Relaxed structures: NbSiC2

In NbSiC2, one C atom in 16 (next to 3 Si) was replaced by N or P. All runs used one cell of 32 atoms, in which the atoms and the lattice relaxed.

N substituting for C (next to 3 Si) in NbSiC2 (P3m1), 1 in 16, relaxed in PBE:
{"group": "P3m1", "cell": {"a": 6.396, "c": 11.091}, "sites": [["C", "1a", 0, 0, 0.0274], ["C", "1b", "1/3", "2/3", 0.7522], ["C", "1c", "2/3", "1/3", 0.2525], ["C", "3d", 0.0005, 0.5003, 0.0281], ["C", "3d", 0.1659, 0.3317, 0.2532], ["C", "3d", 0.3281, 0.164, 0.7529], ["C", "3d", 0.5004, 0.0009, 0.4774], ["N", "1a", 0, 0, 0.4714], ["Nb", "1a", 0, 0, 0.6721], ["Nb", "1b", "1/3", "2/3", 0.9401], ["Nb", "3d", 0.334, 0.167, 0.9406], ["Nb", "3d", 0.5004, 0.0009, 0.6782], ["Si", "1a", 0, 0, 0.1982], ["Si", "1c", "2/3", "1/3", 0.427], ["Si", "3d", 0.1692, 0.3384, 0.426], ["Si", "3d", 0.5005, 0.001, 0.1994]]}

P substituting for C (next to 3 Si) in NbSiC2 (P3m1), 1 in 16, relaxed in PBE:
{"group": "P3m1", "cell": {"a": 6.482, "c": 11.205}, "sites": [["C", "1a", 0, 0, 0.0308], ["C", "1b", "1/3", "2/3", 0.7538], ["C", "1c", "2/3", "1/3", 0.2477], ["C", "3d", 0.0038, 0.5019, 0.0239], ["C", "3d", 0.1679, 0.3359, 0.2483], ["C", "3d", 0.3593, 0.1797, 0.7549], ["C", "3d", 0.5002, 0.0004, 0.474], ["Nb", "1a", 0, 0, 0.7252], ["Nb", "1b", "1/3", "2/3", 0.939], ["Nb", "3d", 0.0027, 0.5014, 0.6733], ["Nb", "3d", 0.3293, 0.1647, 0.9431], ["P", "1a", 0, 0, 0.4985], ["Si", "1a", 0, 0, 0.1989], ["Si", "1c", "2/3", "1/3", 0.4221], ["Si", "3d", 0.1809, 0.3619, 0.419], ["Si", "3d", 0.5005, 0.001, 0.1941]]}
